Relaxed structures: CdZn3STe3

In CdZn3STe3, one Te atom in 12 (site 3 of 6) was replaced by Br or I. All runs used one cell of 32 atoms, in which the atoms and the lattice relaxed.

CdZn3STe3 (Pm), relaxed in LDA (CP2K):
{"group": "Pm", "cell": {"a": 10.027, "b": 4.204, "c": 10.046, "beta": 93.03}, "sites": [["Cd", "1a", 0.1436, 0, 0.3386], ["Cd", "1a", 0.6847, 0, 0.8141], ["S", "1a", 0.7825, 0, 0.5853], ["S", "1b", 0.0012, 0.5, 0.3625], ["Te", "1a", 0.272, 0, 0.0993], ["Te", "1a", 0.3598, 0, 0.5247], ["Te", "1a", 0.8662, 0, 0.034], ["Te", "1b", 0.0872, 0.5, 0.7578], ["Te", "1b", 0.514, 0.5, 0.8537], ["Te", "1b", 0.6109, 0.5, 0.2809], ["Zn", "1a", 0.0852, 0, 0.9094], ["Zn", "1a", 0.5999, 0, 0.4326], ["Zn", "1b", 0.3246, 0.5, 0.6681], ["Zn", "1b", 0.424, 0.5, 0.0916], ["Zn", "1b", 0.8457, 0.5, 0.1838], ["Zn", "1b", 0.8984, 0.5, 0.5636]]}

Br substituting for Te (site 3 of 6) in CdZn3STe3 (Pm), 1 in 12, relaxed in r2SCAN (our DFT code):
32
Lattice="0 8.449 0 0.5828 0 -10.1888 -10.2743 -4.2245 0.0848" pbc="T T T"
Zn -5.252 -2.112 -9.088
Zn -5.227 2.112 -9.136
Te 0.151 0.005 -8.807
Te 0.151 4.22 -8.807
Zn -1.401 2.112 -8.658
Zn -1.422 6.337 -8.619
S -5.505 0.01 -7.933
S -5.505 4.214 -7.933
Cd -7.898 -0.252 -6.948
Cd -7.898 4.476 -6.948
Te -2.472 2.112 -6.208
Te -2.493 6.337 -6.207
Zn -4.054 0.001 -6.09
Zn -4.054 4.223 -6.09
Te -8.429 2.112 -5.348
Br -8.629 -2.112 -4.791
Zn -0.574 6.337 -4.399
Zn -0.859 2.112 -4.136
Te -5.215 0.01 -3.673
Te -5.215 4.215 -3.673
Zn -6.766 2.112 -3.328
Zn -6.609 -2.112 -3.125
Te -0.88 -0.068 -2.74
Te -0.88 4.292 -2.74
Cd -3.42 -0.021 -1.46
Cd -3.42 4.246 -1.46
Te -7.728 2.112 -0.869
Te -7.761 -2.112 -0.794
Zn -9.315 0.016 -0.758
Zn -9.315 4.208 -0.758
S -3.719 2.112 -0.036
S -3.757 6.337 0.001

Br substituting for Te (site 3 of 6) in CdZn3STe3 (Pm), 1 in 12, relaxed in PBEsol (our DFT code):
32
Lattice="0 8.434 0 0.569 0 -10.0982 -10.1621 -4.217 0.0766" pbc="T T T"
Zn -5.214 -2.109 -9.009
Zn -5.172 2.109 -9.023
Te 0.15 0.008 -8.732
Te 0.15 4.209 -8.732
Zn -1.393 2.109 -8.574
Zn -1.4 6.326 -8.546
S -5.483 0.001 -7.861
S -5.483 4.216 -7.861
Cd -7.833 -0.1 -6.877
Cd -7.833 4.317 -6.877
Te -2.468 2.109 -6.165
Te -2.487 6.326 -6.16
Zn -4.029 0 -6.035
Zn -4.029 4.217 -6.035
Te -8.373 2.109 -5.216
Br -8.482 -2.109 -4.918
Zn -0.638 6.326 -4.321
Zn -0.802 2.109 -4.154
Te -5.15 0.008 -3.632
Te -5.15 4.209 -3.632
Zn -6.656 2.109 -3.256
Zn -6.556 -2.109 -3.151
Te -0.861 -0.042 -2.727
Te -0.861 4.259 -2.727
Cd -3.371 -0.018 -1.432
Cd -3.371 4.235 -1.432
Te -7.676 -2.109 -0.818
Zn -9.199 0.016 -0.77
Te -7.639 2.109 -0.839
Zn -9.199 4.201 -0.77
S -3.678 2.109 -0.038
S -3.712 6.326 -0.004

Br substituting for Te (site 3 of 6) in CdZn3STe3 (Pm), 1 in 12, relaxed in LDA (CP2K):
32
Lattice="0 8.3488 0 0.569 0 -10.0321 -10.1034 -4.1744 0.0794" pbc="T T T"
Zn -5.141 2.087 -8.976
Zn -5.173 -2.087 -8.946
Te 0.147 0.007 -8.674
Te 0.147 4.167 -8.674
Zn -1.385 2.087 -8.522
Zn -1.393 6.262 -8.483
S -5.429 0.006 -7.816
S -5.429 4.169 -7.816
Cd -7.784 -0.17 -6.831
Cd -7.784 4.344 -6.831
Te -2.447 2.087 -6.123
Te -2.465 6.262 -6.114
Zn -4 0.001 -5.997
Zn -4 4.173 -5.997
Te -8.305 2.087 -5.218
Br -8.466 -2.087 -4.802
Zn -0.603 6.262 -4.31
Zn -0.818 2.087 -4.11
Te -5.129 0.007 -3.618
Te -5.129 4.168 -3.618
Zn -6.63 2.087 -3.246
Zn -6.524 -2.087 -3.11
Te -0.853 -0.054 -2.703
Te -0.853 4.228 -2.703
Cd -3.357 -0.022 -1.445
Cd -3.357 4.196 -1.445
Te -7.627 -2.087 -0.792
Zn -9.146 0.015 -0.751
Te -7.592 2.087 -0.837
Zn -9.146 4.159 -0.751
S -3.658 2.087 -0.036
S -3.69 6.262 0.005

I substituting for Te (site 3 of 6) in CdZn3STe3 (Pm), 1 in 12, relaxed in r2SCAN (our DFT code):
32
Lattice="0 8.5839 0 0.5682 0 -10.2302 -10.2561 -4.292 0.0713" pbc="T T T"
Zn -5.255 -2.146 -9.101
Zn -5.245 2.146 -9.096
Te 0.13 0.004 -8.888
Te 0.13 4.288 -8.888
Zn -1.417 2.146 -8.656
Zn -1.423 6.438 -8.66
S -5.538 -0.01 -7.96
S -5.538 4.302 -7.96
Cd -7.914 0.147 -7.065
Cd -7.914 4.145 -7.065
Te -2.533 2.146 -6.243
Te -2.524 6.438 -6.247
Zn -4.083 -0.01 -6.11
Zn -4.083 4.302 -6.11
I -8.496 -2.146 -5.198
Te -8.489 2.146 -5.188
Zn -0.71 6.438 -4.345
Zn -0.883 2.146 -4.211
Te -5.168 0.018 -3.657
Te -5.168 4.273 -3.657
Zn -6.682 2.146 -3.267
Zn -6.518 -2.146 -3.148
Te -0.877 -0.026 -2.776
Te -0.877 4.318 -2.776
Cd -3.386 0 -1.397
Cd -3.386 4.292 -1.397
Te -7.738 -2.146 -0.847
Zn -9.273 0.01 -0.821
Te -7.719 2.146 -0.849
Zn -9.273 4.282 -0.821
S -3.729 2.146 0.013
S -3.738 6.438 0.005

I substituting for Te (site 3 of 6) in CdZn3STe3 (Pm), 1 in 12, relaxed in PBEsol (our DFT code):
32
Lattice="0 8.5245 0 0.5781 0 -10.1305 -10.1546 -4.2622 0.0862" pbc="T T T"
Zn -5.192 -2.131 -9.004
Zn -5.172 2.131 -8.995
Te 0.147 0.003 -8.799
Te 0.147 4.259 -8.799
Zn -1.381 2.131 -8.57
Zn -1.387 6.393 -8.573
S -5.486 -0.008 -7.879
S -5.486 4.27 -7.879
Cd -7.829 0.132 -6.965
Cd -7.829 4.13 -6.965
Te -2.507 2.131 -6.188
Te -2.503 6.393 -6.192
Zn -4.039 -0.008 -6.041
Zn -4.039 4.27 -6.041
I -8.409 -2.131 -5.129
Te -8.397 2.131 -5.125
Zn -0.706 6.393 -4.307
Zn -0.862 2.131 -4.174
Te -5.109 0.019 -3.613
Te -5.109 4.243 -3.613
Zn -6.602 2.131 -3.215
Zn -6.454 -2.131 -3.111
Te -0.863 -0.03 -2.748
Te -0.863 4.292 -2.748
Cd -3.345 -0.002 -1.382
Cd -3.345 4.265 -1.382
Te -7.661 -2.131 -0.821
Zn -9.171 0.012 -0.795
Te -7.634 2.131 -0.821
Zn -9.171 4.251 -0.795
S -3.688 2.131 0.002
S -3.702 6.393 0

I substituting for Te (site 3 of 6) in CdZn3STe3 (Pm), 1 in 12, relaxed in LDA (CP2K):
32
Lattice="0 8.468 0 0.5701 0 -10.063 -10.0807 -4.234 0.0818" pbc="T T T"
Zn -5.159 -2.117 -8.936
Zn -5.135 2.117 -8.931
Te 0.139 0.003 -8.746
Te 0.139 4.231 -8.746
Zn -1.374 2.117 -8.509
Zn -1.381 6.351 -8.515
S -5.44 -0.006 -7.834
S -5.44 4.24 -7.834
Cd -7.781 0.128 -6.923
Cd -7.781 4.106 -6.923
Te -2.489 6.351 -6.152
Te -2.495 2.117 -6.146
Zn -4.014 -0.008 -6.006
Zn -4.014 4.242 -6.006
I -8.354 -2.117 -5.092
Te -8.338 2.117 -5.09
Zn -0.706 6.351 -4.281
Zn -0.86 2.117 -4.148
Te -5.079 0.018 -3.596
Te -5.079 4.216 -3.596
Zn -6.555 2.117 -3.193
Zn -6.415 -2.117 -3.092
Te -0.849 -0.03 -2.731
Te -0.849 4.264 -2.731
Cd -3.324 -0.003 -1.385
Cd -3.324 4.237 -1.385
Te -7.598 -2.117 -0.811
Zn -9.098 0.011 -0.792
Te -7.572 2.117 -0.813
Zn -9.098 4.223 -0.792
S -3.66 2.117 0.009
S -3.677 6.351 0.009
